Computed properties of MgAgPdAl2 (P-1)

MgAgPdAl2 was built from MgAg2Al2 (C2/m) by replacing 50% of the Ag by Pd in an ordered pattern.

The geometry is from r2SCAN (VASP, 450 eV cutoff) under symmetry constraints. Values from the machine-learned potential MACE-MPA-0 follow a separate relaxation.

Computing times, on virtual CPUs of a shared Intel Xeon server
Method | k-points | One run
r2SCAN (VASP) | 7×7×5 | not given
r2SCAN (GPAW) | 7×7×5 | 8 min on 8 CPUs
rSCAN (VASP) | 7×7×5 | not given
MACE-MPA-0 | n/a | under 1 s on 1 CPU
One run is the wall time to compute the 10-atom cell from scratch, at fixed geometry with those k-points, plus any analysis of its bands, orbitals and charges, which differs between methods.

The relaxed crystal lies within 0.1 Å of the higher symmetry C2/c. In a test of crystals so near a higher symmetry, about one in twenty had stopped over 1 meV per atom short of its minimum. The density of states is a broadened average over interpolated bands, and can be 20% or more from the value at the Fermi level itself.

Property | Method and value
Formation energy (eV/atom) | r2SCAN gives −0.378, MACE-MPA-0 gives −0.382
Volume per atom (Å³) | r2SCAN gives 16.64, MACE-MPA-0 gives 17.12
Bulk modulus (GPa) | MACE-MPA-0 gives 74
Density of states within 0.4 eV of E_F (states/eV per atom) | r2SCAN gives 0.25

It has no band gap in r2SCAN. The force field EAM has no result, as it relaxes the crystal to another structure.

At 0 K, MACE-MPA-0 finds no imaginary vibration in a supercell of 80 atoms. Its r2SCAN energy of mixing from MgAg2Al2 and MgPd2Al2 in the C2/m structure is −21 meV/atom.

The crystal is triclinic (P-1). Its primitive cell in fractional coordinates:
a, b, c = 5.279, 5.289, 6.879 Å; α, β, γ = 97.34°, 112.72°, 69.92°
Mg 0.9994 0.9992 0.0002
Mg 0.5006 0.5008 0.9998
Al 0.0296 0.7568 0.5584
Al 0.5298 0.2422 0.5586
Al 0.9702 0.2578 0.4414
Al 0.4704 0.7432 0.4416
Ag 0.5988 0.0017 0.2011
Ag 0.9012 0.4983 0.7989
Pd 0.1147 0.5014 0.2316
Pd 0.3853 0.9986 0.7684